Relaxed structures: Cu2CdGeSe2Te2

In Cu2CdGeSe2Te2, every Cd atom was replaced by Zn or Hg. Each began in the structure of Cu2CdGeSe2Te2, and the atoms and the lattice relaxed within its symmetry.

Cu2ZnGeSe2Te2 (Fmm2), held on the lattice of Cu2CdGeSe2Te2, relaxed in r2SCAN:
{"group": "Fmm2", "cell": {"a": 8.446, "b": 8.491, "c": 11.518}, "sites": [["Cu", "8b", 0.25, 0.25, 0.4995], ["Ge", "4a", 0, 0, 0.7319], ["Se", "8d", 0.2422, 0, 0.6078], ["Te", "8c", 0, 0.2486, 0.8704], ["Zn", "4a", 0, 0, 0.2295]]}

Cu2ZnGeSe2Te2 (Fmm2), held on the lattice of Cu2CdGeSe2Te2, relaxed in PBEsol:
{"group": "Fmm2", "cell": {"a": 8.382, "b": 8.408, "c": 11.447}, "sites": [["Cu", "8b", 0.25, 0.25, 0.4999], ["Ge", "4a", 0, 0, 0.7321], ["Se", "8d", 0.2445, 0, 0.6061], ["Te", "8c", 0, 0.2493, 0.3721], ["Zn", "4a", 0, 0, 0.2285]]}
